Relaxed structures: Hf4ZnInN2

One point defect at a time was put into Hf4ZnInN2: N vacancy; Hf-on-Zn antisite; Hf-on-In antisite. The perfect cell has 32 atoms. Its lattice was held, and the atoms relaxed.

Hf4ZnInN2 (P-6m2), relaxed in r2SCAN+SOC:
{"group": "P-6m2", "cell": {"a": 3.228, "c": 14.252}, "sites": [["Hf", "2g", 0, 0, 0.3283], ["Hf", "2h", "1/3", "2/3", 0.154], ["In", "1d", "1/3", "2/3", 0.5], ["N", "2i", "2/3", "1/3", 0.2402], ["Zn", "1a", 0, 0, 0]]}

A neutral N vacancy in Hf4ZnInN2 (P-6m2), 32-atom cell, relaxed in r2SCAN:
{"group": "P3m1", "cell": {"a": 6.463, "c": 14.255}, "sites": [["Hf", "1b", "1/3", "2/3", 0.1567], ["Hf", "1b", "1/3", "2/3", 0.8454], ["Hf", "1c", "2/3", "1/3", 0.3264], ["Hf", "1c", "2/3", "1/3", 0.6731], ["Hf", "3d", 0.167, 0.3341, 0.6717], ["Hf", "3d", 0.1696, 0.3392, 0.3283], ["Hf", "3d", 0.3329, 0.1665, 0.8456], ["Hf", "3d", 0.3412, 0.1706, 0.1535], ["In", "1b", "1/3", "2/3", 0.5003], ["In", "3d", 0.3343, 0.1671, 0.5002], ["N", "1a", 0, 0, 0.7588], ["N", "3d", 0.0006, 0.5003, 0.2406], ["N", "3d", 0.5001, 0.0002, 0.7595], ["Zn", "1c", "2/3", "1/3", 0.9997], ["Zn", "3d", 0.1663, 0.3326, 0.0002]]}

A neutral N vacancy in Hf4ZnInN2 (P-6m2), 32-atom cell, relaxed in PBEsol:
{"group": "P3m1", "cell": {"a": 6.422, "c": 14.174}, "sites": [["Hf", "1b", "1/3", "2/3", 0.1569], ["Hf", "1b", "1/3", "2/3", 0.8453], ["Hf", "1c", "2/3", "1/3", 0.3265], ["Hf", "1c", "2/3", "1/3", 0.673], ["Hf", "3d", 0.167, 0.3339, 0.6718], ["Hf", "3d", 0.1696, 0.3392, 0.3284], ["Hf", "3d", 0.3327, 0.1664, 0.8454], ["Hf", "3d", 0.3407, 0.1704, 0.1536], ["In", "1b", "1/3", "2/3", 0.5003], ["In", "3d", 0.3343, 0.1672, 0.5002], ["N", "1a", 0, 0, 0.7583], ["N", "3d", 0.0003, 0.5001, 0.241], ["N", "3d", 0.5001, 0.0002, 0.7591], ["Zn", "1c", "2/3", "1/3", 0.9998], ["Zn", "3d", 0.1668, 0.3336, 0.0004]]}

A neutral Hf-on-Zn antisite in Hf4ZnInN2 (P-6m2), 32-atom cell, relaxed in r2SCAN:
{"group": "P-6m2", "cell": {"a": 6.463, "c": 14.255}, "sites": [["Hf", "1c", "1/3", "2/3", 0], ["Hf", "2g", 0, 0, 0.1496], ["Hf", "2h", "1/3", "2/3", 0.3343], ["Hf", "6n", 0.0002, 0.5001, 0.1615], ["Hf", "6n", 0.3308, 0.1654, 0.3314], ["In", "1b", 0, 0, 0.5], ["In", "3k", 0.5013, 0.0026, 0.5], ["N", "2i", "2/3", "1/3", 0.2485], ["N", "6n", 0.1655, 0.3311, 0.2465], ["Zn", "3j", 0.3735, 0.1867, 0]]}

A neutral Hf-on-Zn antisite in Hf4ZnInN2 (P-6m2), 32-atom cell, relaxed in PBEsol:
{"group": "P-6m2", "cell": {"a": 6.422, "c": 14.174}, "sites": [["Hf", "1c", "1/3", "2/3", 0], ["Hf", "2g", 0, 0, 0.1507], ["Hf", "2h", "1/3", "2/3", 0.3336], ["Hf", "6n", 0.3309, 0.1655, 0.3313], ["Hf", "6n", 0.5003, 0.0006, 0.1609], ["In", "1b", 0, 0, 0.5], ["In", "3k", 0.501, 0.002, 0.5], ["N", "2i", "2/3", "1/3", 0.2478], ["N", "6n", 0.1658, 0.3315, 0.246], ["Zn", "3j", 0.3691, 0.1845, 0]]}

A neutral Hf-on-In antisite in Hf4ZnInN2 (P-6m2), 32-atom cell, relaxed in r2SCAN:
{"group": "P-6m2", "cell": {"a": 6.463, "c": 14.255}, "sites": [["Hf", "1b", 0, 0, 0.5], ["Hf", "2g", 0, 0, 0.1509], ["Hf", "2h", "1/3", "2/3", 0.3305], ["Hf", "6n", 0.0001, 0.5001, 0.1528], ["Hf", "6n", 0.3296, 0.1648, 0.3252], ["In", "3k", 0.5045, 0.0091, 0.5], ["N", "2i", "2/3", "1/3", 0.2376], ["N", "6n", 0.1677, 0.3354, 0.2378], ["Zn", "1c", "1/3", "2/3", 0], ["Zn", "3j", 0.3324, 0.1662, 0]]}

A neutral Hf-on-In antisite in Hf4ZnInN2 (P-6m2), 32-atom cell, relaxed in PBEsol:
{"group": "P-6m2", "cell": {"a": 6.422, "c": 14.174}, "sites": [["Hf", "1b", 0, 0, 0.5], ["Hf", "2g", 0, 0, 0.1516], ["Hf", "2h", "1/3", "2/3", 0.3299], ["Hf", "6n", 0.0001, 0.5001, 0.1533], ["Hf", "6n", 0.3298, 0.1649, 0.3255], ["In", "3k", 0.504, 0.008, 0.5], ["N", "2i", "2/3", "1/3", 0.2385], ["N", "6n", 0.1676, 0.3352, 0.2385], ["Zn", "1c", "1/3", "2/3", 0], ["Zn", "3j", 0.3318, 0.1659, 0]]}

A neutral Hf-on-In antisite in Hf4ZnInN2 (P-6m2), 32-atom cell, relaxed in r2SCAN+SOC:
{"group": "P-6m2", "cell": {"a": 6.457, "c": 14.252}, "sites": [["Hf", "1b", 0, 0, 0.5], ["Hf", "2g", 0, 0, 0.151], ["Hf", "2h", "1/3", "2/3", 0.3305], ["Hf", "6n", 0.0002, 0.5001, 0.1529], ["Hf", "6n", 0.3297, 0.1649, 0.3253], ["In", "3k", 0.5045, 0.009, 0.5], ["N", "2i", "2/3", "1/3", 0.2377], ["N", "6n", 0.1676, 0.3353, 0.2379], ["Zn", "1c", "1/3", "2/3", 0], ["Zn", "3j", 0.3326, 0.1663, 0]]}
